Relaxed structures: ZnF2

A uniaxial stress strained ZnF2 along [100]. Positive strain is tensile. The atoms and the rest of the lattice relaxed, so that the only stress is the imposed one.

ZnF2 (P42/mnm), -0.8% uniaxial strain along [100], relaxed in PBEsol (VASP):
{"group": "Pnnm", "cell": {"a": 4.683, "b": 4.746, "c": 3.143}, "sites": [["F", "4g", 0.1985, 0.806, 0.5], ["Zn", "2a", 0, 0, 0]]}

ZnF2 (P42/mnm), +0.8% uniaxial strain along [100], relaxed in PBEsol (VASP):
{"group": "Pnnm", "cell": {"a": 4.696, "b": 4.759, "c": 3.134}, "sites": [["F", "4g", 0.1985, 0.806, 0.5], ["Zn", "2a", 0, 0, 0]]}

ZnF2 (P42/mnm), +1.6% uniaxial strain along [100], relaxed in PBEsol (VASP):
{"group": "Pnnm", "cell": {"a": 4.67, "b": 4.797, "c": 3.13}, "sites": [["F", "4g", 0.2017, 0.8091, 0.5], ["Zn", "2a", 0, 0, 0]]}

ZnF2 (P42/mnm), +1.6% uniaxial strain along [100], other dimensions held, relaxed in PBEsol (VASP):
{"group": "Pnnm", "cell": {"a": 4.721, "b": 4.797, "c": 3.138}, "sites": [["F", "4g", 0.1981, 0.8065, 0.5], ["Zn", "2a", 0, 0, 0]]}
